Co2AgCu4 (C2/m)

The starting structure is that of Cu (Fm-3m), with 2/7 of the Cu replaced by Co and 1/7 of the Cu replaced by Ag in one ordered arrangement.

Structure relaxed by PBE in the program GPAW. Also run on that structure: r2SCAN (VASP). Relaxed separately: the machine-learned potential PET-OMat-S.

Computing times, on virtual CPUs of a shared server
Method | k-points | One run
PBE (GPAW) | 13×13×6 | 14 min on 8 CPUs
r2SCAN (VASP) | 13×13×6 | not given
PET-OMat-S | n/a | under 1 s on 1 CPU
One run is the wall time to compute the 7-atom cell from scratch, at fixed geometry with those k-points, plus any analysis of its bands, orbitals and charges, which differs between methods.

The density of states is a broadened average over interpolated bands, and can be 20% or more from the value at the Fermi level itself. The spins were started parallel, and another order may lie lower.

Monoclinic, C2/m (No. 12), with a = 11.412 Å, b = 2.607 Å, c = 6.430 Å, β = 112.4°
Co 4i (0.4336, 0, 0.312)
Cu 4i (0.1466, 0, 0.429), 4i (0.7264, 0, 0.149)
Ag 2a (0, 0, 0)

At 0 K, PET-OMat-S finds no imaginary vibration in a supercell of 28 atoms. In PBE it is unstable against its elements.

Property | Method and value
Formation energy (eV/atom) | PBE gives 0.187, PET-OMat-S gives 0.183
Spin moment per atom (μB) | PBE gives 0.47, r2SCAN gives 0.54
Volume per atom (Å³) | PBE gives 12.63, PET-OMat-S gives 12.48
Bulk modulus (GPa) | PET-OMat-S gives 140
Density of states at E_F (states/eV per atom) | PBE gives 0.79, r2SCAN gives 0.54

It has no band gap in PBE, and the states at the Fermi level are mainly Co d.